Relaxed structures: Lu2Si2O7

Shear strain was applied to Lu2Si2O7 between [001] and [010]. The strain is the decrease of the right angle between them, in hundredths of a radian. Only the atoms relaxed in the strained cells.

Lu2Si2O7 (C2/m), relaxed in HSE06:
{"group": "C2/m", "cell": {"a": 6.763, "b": 8.872, "c": 4.732, "beta": 102.11}, "sites": [["Lu", "4g", 0, 0.3082, 0], ["O", "2c", 0, 0, 0.5], ["O", "4i", 0.1161, 0.5, 0.2859], ["O", "8j", 0.2353, 0.1508, 0.2191], ["Si", "4i", 0.2194, 0, 0.4104]]}

Lu2Si2O7 (C2/m), relaxed in r2SCAN+rVV10+SOC:
{"group": "C2/m", "cell": {"a": 6.746, "b": 8.79, "c": 4.714, "beta": 102.01}, "sites": [["Lu", "4g", 0, 0.3068, 0], ["O", "2c", 0, 0, 0.5], ["O", "4i", 0.1149, 0.5, 0.2834], ["O", "8j", 0.2372, 0.1522, 0.2206], ["Si", "4i", 0.2207, 0, 0.4123]]}

Lu2Si2O7 (C2/m), +1.12% shear strain between [001] and [010], relaxed in HSE06:
{"group": "P-1", "cell": {"a": 4.732, "b": 5.572, "c": 5.584, "alpha": 105.37, "beta": 97.81, "gamma": 96.8}, "sites": [["Lu", "2i", 0.0029, 0.3084, 0.6919], ["O", "1d", 0.5, 0, 0], ["O", "2i", 0.218, 0.3864, 0.0857], ["O", "2i", 0.2201, 0.0832, 0.3856], ["O", "2i", 0.2859, 0.6165, 0.6158], ["Si", "2i", 0.4104, 0.2185, 0.2203]]}

Lu2Si2O7 (C2/m), +1.12% shear strain between [001] and [010], relaxed in PBEsol:
{"group": "P-1", "cell": {"a": 4.734, "b": 5.543, "c": 5.556, "alpha": 105.26, "beta": 97.79, "gamma": 96.78}, "sites": [["Lu", "2i", 0.003, 0.3076, 0.6926], ["O", "1d", 0.5, 0, 0], ["O", "2i", 0.2174, 0.3898, 0.0856], ["O", "2i", 0.2196, 0.0828, 0.389], ["O", "2i", 0.2837, 0.6132, 0.6126], ["Si", "2i", 0.4108, 0.2205, 0.2225]]}

Lu2Si2O7 (C2/m), +1.12% shear strain between [001] and [010], relaxed in r2SCAN:
{"group": "P-1", "cell": {"a": 4.727, "b": 5.554, "c": 5.566, "alpha": 105.15, "beta": 97.82, "gamma": 96.81}, "sites": [["Lu", "2i", 0.003, 0.3077, 0.6926], ["O", "1d", 0.5, 0, 0], ["O", "2i", 0.2187, 0.3882, 0.0861], ["O", "2i", 0.2207, 0.0833, 0.3873], ["O", "2i", 0.2847, 0.6158, 0.6151], ["Si", "2i", 0.4113, 0.219, 0.2209]]}

Lu2Si2O7 (C2/m), +1.12% shear strain between [001] and [010], relaxed in r2SCAN+rVV10+SOC:
{"group": "P-1", "cell": {"a": 4.714, "b": 5.534, "c": 5.546, "alpha": 104.99, "beta": 97.78, "gamma": 96.77}, "sites": [["Lu", "2i", 0.0032, 0.3069, 0.6934], ["O", "1d", 0.5, 0, 0], ["O", "2i", 0.2196, 0.3899, 0.0864], ["O", "2i", 0.2215, 0.0835, 0.3889], ["O", "2i", 0.2834, 0.6153, 0.6145], ["Si", "2i", 0.4123, 0.2198, 0.2217]]}

Lu2Si2O7 (C2/m), +2.25% shear strain between [001] and [010], relaxed in HSE06:
{"group": "P-1", "cell": {"a": 4.733, "b": 5.566, "c": 5.591, "alpha": 105.37, "beta": 98.32, "gamma": 96.29}, "sites": [["Lu", "2i", 0.0057, 0.3085, 0.6921], ["O", "1d", 0.5, 0, 0], ["O", "2i", 0.2169, 0.3868, 0.087], ["O", "2i", 0.2211, 0.0819, 0.3852], ["O", "2i", 0.2859, 0.6169, 0.6155], ["Si", "2i", 0.4104, 0.2175, 0.2212]]}

Lu2Si2O7 (C2/m), +2.25% shear strain between [001] and [010], relaxed in PBEsol:
{"group": "P-1", "cell": {"a": 4.734, "b": 5.537, "c": 5.562, "alpha": 105.26, "beta": 98.3, "gamma": 96.27}, "sites": [["Lu", "2i", 0.006, 0.3077, 0.6928], ["O", "1d", 0.5, 0, 0], ["O", "2i", 0.2163, 0.3901, 0.087], ["O", "2i", 0.2206, 0.0813, 0.3885], ["O", "2i", 0.2838, 0.6135, 0.6124], ["Si", "2i", 0.4108, 0.2195, 0.2235]]}

Lu2Si2O7 (C2/m), +2.25% shear strain between [001] and [010], relaxed in r2SCAN:
{"group": "P-1", "cell": {"a": 4.728, "b": 5.548, "c": 5.573, "alpha": 105.15, "beta": 98.33, "gamma": 96.3}, "sites": [["Lu", "2i", 0.0061, 0.3078, 0.6928], ["O", "1d", 0.5, 0, 0], ["O", "2i", 0.2176, 0.3887, 0.0874], ["O", "2i", 0.2216, 0.082, 0.3868], ["O", "2i", 0.2847, 0.6162, 0.6148], ["Si", "2i", 0.4113, 0.2181, 0.2219]]}

Lu2Si2O7 (C2/m), +2.25% shear strain between [001] and [010], relaxed in r2SCAN+rVV10+SOC:
{"group": "P-1", "cell": {"a": 4.714, "b": 5.528, "c": 5.553, "alpha": 104.99, "beta": 98.29, "gamma": 96.26}, "sites": [["Lu", "2i", 0.0064, 0.307, 0.6935], ["O", "1d", 0.5, 0, 0], ["O", "2i", 0.2186, 0.3904, 0.0878], ["O", "2i", 0.2224, 0.0821, 0.3883], ["O", "2i", 0.2834, 0.6157, 0.6142], ["Si", "2i", 0.4123, 0.2188, 0.2227]]}

Lu2Si2O7 (C2/m), +3.38% shear strain between [001] and [010], relaxed in HSE06:
{"group": "P-1", "cell": {"a": 4.733, "b": 5.559, "c": 5.597, "alpha": 105.37, "beta": 98.83, "gamma": 95.78}, "sites": [["Lu", "2i", 0.0086, 0.3086, 0.6923], ["O", "1d", 0.5, 0, 0], ["O", "2i", 0.2158, 0.3871, 0.0883], ["O", "2i", 0.2221, 0.0806, 0.3847], ["O", "2i", 0.2859, 0.6173, 0.6151], ["Si", "2i", 0.4104, 0.2166, 0.2222]]}

Lu2Si2O7 (C2/m), +3.38% shear strain between [001] and [010], relaxed in PBEsol:
{"group": "P-1", "cell": {"a": 4.735, "b": 5.531, "c": 5.569, "alpha": 105.27, "beta": 98.81, "gamma": 95.76}, "sites": [["Lu", "2i", 0.009, 0.3077, 0.693], ["O", "1d", 0.5, 0, 0], ["O", "2i", 0.2151, 0.3904, 0.0884], ["O", "2i", 0.2216, 0.0799, 0.3881], ["O", "2i", 0.2838, 0.6139, 0.6121], ["Si", "2i", 0.4108, 0.2185, 0.2244]]}

Lu2Si2O7 (C2/m), +3.38% shear strain between [001] and [010], relaxed in r2SCAN:
{"group": "P-1", "cell": {"a": 4.728, "b": 5.542, "c": 5.579, "alpha": 105.16, "beta": 98.84, "gamma": 95.79}, "sites": [["Lu", "2i", 0.0091, 0.3078, 0.693], ["O", "1d", 0.5, 0, 0], ["O", "2i", 0.2165, 0.3891, 0.0888], ["O", "2i", 0.2226, 0.0806, 0.3863], ["O", "2i", 0.2847, 0.6166, 0.6145], ["Si", "2i", 0.4113, 0.2171, 0.2228]]}

Lu2Si2O7 (C2/m), +3.38% shear strain between [001] and [010], relaxed in r2SCAN+rVV10+SOC:
{"group": "P-1", "cell": {"a": 4.714, "b": 5.522, "c": 5.559, "alpha": 104.99, "beta": 98.8, "gamma": 95.75}, "sites": [["Lu", "2i", 0.0096, 0.3071, 0.6937], ["O", "1d", 0.5, 0, 0], ["O", "2i", 0.2175, 0.3908, 0.0892], ["O", "2i", 0.2233, 0.0806, 0.3877], ["O", "2i", 0.2834, 0.6161, 0.6139], ["Si", "2i", 0.4123, 0.2178, 0.2236]]}
